Monoclinic Ga5Sb3N5As3 from first principles

This crystal was built from Ga5Al3P5As3 (Pm; itself made from GaP by substitution) by replacing P by N, then replacing Al by Sb.

Method
PBEsol: plane-wave DFT (VASP), gave the structure
HSE06: hybrid DFT (VASP), at the PBEsol geometry
r2SCAN: meta-GGA DFT (VASP), relaxed for itself

Computing times, on virtual CPUs of a shared Intel Xeon server
Method | k-points | One run
PBEsol (VASP) | 5×10×4 | 3.4 min on 6 CPUs
r2SCAN (VASP) | 5×10×4 | 3.5 min on 12 CPUs
r2SCAN-L (VASP) | 5×10×4 | 7.5 min on 8 CPUs
HSE06 (VASP) | 6×10×4 | 4.5 h on 16 CPUs
One run is the wall time to compute the 16-atom cell from scratch, at fixed geometry with those k-points, plus any analysis of its bands, orbitals and charges, which differs between methods. HSE06 (VASP) takes its exact exchange from every second k-point along each axis.

An atom moved by 2.0 Å as the cell relaxed, so its bonds may not be those that it was built with. The cell's proportions changed by 36% as it relaxed. A machine-learned potential finds that this structure, once disturbed, distorts and gains at least 12 meV per atom. HSE06 tends to make a metal's bands too wide and its moments too large, so a GGA is often nearer to measurement. The density of states is a broadened average over interpolated bands, and can be 20% or more from the value at the Fermi level itself.

Structure
The crystal is monoclinic (Pm). Its primitive cell in fractional coordinates:
a, b, c = 8.337, 3.19, 10.394 Å; α, β, γ = 90°, 74.33°, 90°
Sb 0.7548 0 0.9715
Sb 0.5274 0.5 0.2529
Sb 0.4823 0.5 0.7842
N 0.9538 0 0.0772
N 0.1159 0 0.98
N 0.9088 0.5 0.8482
N 0.1454 0.5 0.2532
N 0.3083 0.5 0.1528
Ga 0.0981 0 0.3714
Ga 0.786 0 0.4173
Ga 0.3304 0 0.033
Ga 0.9189 0.5 0.2002
Ga 0.1425 0.5 0.8589
As 0.1398 0 0.596
As 0.4944 0 0.5383
As 0.8931 0.5 0.665

Properties
Property | PBEsol | HSE06 | r2SCAN
Formation energy (eV/atom) | 0.167 | n/a | 0.219
Volume per atom (Å³) | 16.64 | n/a | 17.62
Density of states within 0.4 eV of E_F (states/eV per atom) | 0.24 | 0.18 | 0.18

It has no band gap in PBEsol. It has none in HSE06 either. The machine-learned potential MACE-MPA-0 has no result, as it relaxes the parent to another structure.

Stability
In PBEsol it is unstable against its elements.